Relaxed structures: AuCu3

Shear strain was applied to AuCu3 between [110] and [001]. The strain is the decrease of the right angle between them, in hundredths of a radian. Only the atoms relaxed in the strained cells.

AuCu3 (Pm-3m), +0.75% shear strain between [110] and [001], relaxed in PBEsol (GPAW):
{"group": "C2/m", "cell": {"a": 5.277, "b": 5.277, "c": 3.731, "beta": 90.43}, "sites": [["Au", "2a", 0, 0, 0], ["Cu", "2b", 0, 0.5, 0], ["Cu", "4f", 0.25, 0.25, 0.5]]}

AuCu3 (Pm-3m), +1.5% shear strain between [110] and [001], relaxed in PBEsol (GPAW):
{"group": "C2/m", "cell": {"a": 5.277, "b": 5.277, "c": 3.731, "beta": 90.86}, "sites": [["Au", "2a", 0, 0, 0], ["Cu", "2b", 0, 0.5, 0], ["Cu", "4f", 0.25, 0.25, 0.5]]}

AuCu3 (Pm-3m), +2.25% shear strain between [110] and [001], relaxed in PBEsol (GPAW):
{"group": "C2/m", "cell": {"a": 5.277, "b": 5.277, "c": 3.731, "beta": 91.29}, "sites": [["Au", "2a", 0, 0, 0], ["Cu", "2b", 0, 0.5, 0], ["Cu", "4f", 0.25, 0.25, 0.5]]}
